Relaxed structures: FeCo3

In FeCo3, one Fe atom in 9 was replaced by Cu, Ga or Pt. All runs used one cell of 36 atoms, in which the atoms and the lattice relaxed.

FeCo3 (P-6m2), spin-polarized, relaxed in PBEsol:
{"group": "P-6m2", "cell": {"a": 2.454, "c": 8.066}, "sites": [["Co", "1b", 0, 0, 0.5], ["Co", "2h", "1/3", "2/3", 0.2545], ["Fe", "1a", 0, 0, 0]]}

Ga substituting for Fe in FeCo3 (P-6m2), 1 in 9, spin-polarized, relaxed in PBEsol:
{"group": "P-6m2", "cell": {"a": 7.39, "c": 8.049}, "sites": [["Co", "1a", 0, 0, 0], ["Co", "1c", "1/3", "2/3", 0], ["Co", "1e", "2/3", "1/3", 0], ["Co", "6l", 0.0003, 0.3332, 0], ["Co", "6n", 0.1112, 0.5556, 0.245], ["Co", "6n", 0.1122, 0.2243, 0.244], ["Co", "6n", 0.445, 0.2225, 0.2455], ["Fe", "1d", "1/3", "2/3", 0.5], ["Fe", "1f", "2/3", "1/3", 0.5], ["Fe", "6m", 0.0013, 0.3355, 0.5], ["Ga", "1b", 0, 0, 0.5]]}

Pt substituting for Fe in FeCo3 (P-6m2), 1 in 9, spin-polarized, relaxed in PBEsol:
{"group": "P-6m2", "cell": {"a": 7.412, "c": 8.078}, "sites": [["Co", "1a", 0, 0, 0], ["Co", "1c", "1/3", "2/3", 0], ["Co", "1e", "2/3", "1/3", 0], ["Co", "6l", 0.3341, 0.0006, 0], ["Co", "6n", 0.1114, 0.5557, 0.2442], ["Co", "6n", 0.1126, 0.2252, 0.2422], ["Co", "6n", 0.4456, 0.2228, 0.2453], ["Fe", "1d", "1/3", "2/3", 0.5], ["Fe", "1f", "2/3", "1/3", 0.5], ["Fe", "6m", 0.0007, 0.3396, 0.5], ["Pt", "1b", 0, 0, 0.5]]}
